Cu2SnSiP4 (I-4)

This crystal was derived from Zn2SnSiP4 (I-4) by replacing Zn by Cu.

The DFT code relaxed the cell in r2SCAN, with the DFT code's soft PAW datasets, plane waves to 500 eV, Gaussian smearing of 0.1 eV. A copy was also relaxed with the hybrid HSE06, PBEsol and the machine-learned potential PET-OMat-S.

Computing times, on virtual CPUs of a shared AMD EPYC server
Method | k-points | One run
r2SCAN | 10×10×10 | 2.8 min on 1 CPU
PBEsol | 10×10×10 | 1.9 min on 1 CPU
HSE06 | 10×10×10 | 2.3 min on 16 CPUs
PET-OMat-S | n/a | under 1 s on 1 CPU
One run is the wall time to compute the 8-atom cell from scratch, at fixed geometry with those k-points, plus any analysis of its bands, orbitals and charges, which differs between methods.

The formation energy's elemental references include orthorhombic P. HSE06 tends to make a metal's bands too wide and its moments too large, so a GGA is often nearer to measurement. The density of states is a broadened average over interpolated bands, and can be 20% or more from the value at the Fermi level itself.

data_Cu2SnSiP4
_symmetry_space_group_name_H-M 'I-4'
_symmetry_Int_Tables_number 82
_cell_length_a 5.378
_cell_length_b 5.378
_cell_length_c 10.683
_cell_angle_alpha 90
_cell_angle_beta 90
_cell_angle_gamma 90
loop_
_atom_site_label
_atom_site_fract_x
_atom_site_fract_y
_atom_site_fract_z
Si1 0 0.5 0.25
P1 0.2268 0.2285 0.1354
Cu1 0 0 0
Cu2 0.5 0 0.25
Sn1 0 0 0.5

Property | r2SCAN | HSE06 | PBEsol | PET-OMat-S
Formation energy (eV/atom) | −0.114 | −0.041 | −0.084 | −0.082
Volume per atom (Å³) | 19.31 | 19.46 | 19.03 | 19.74
Bulk modulus (GPa) | 90 | n/a | 92 | 80
Density of states at E_F (states/eV per atom) | 0.49 | 0.40 | 0.48 | n/a
Shear modulus (GPa) | 24 | n/a | 21 | 22
Highest phonon at Γ (cm⁻¹) | n/a | n/a | 450 | 432

It has no band gap in r2SCAN, and the states at the Fermi level are mainly P p and Cu d. It has none in HSE06 either.

At 0 K, PBEsol finds no imaginary vibration at the zone centre.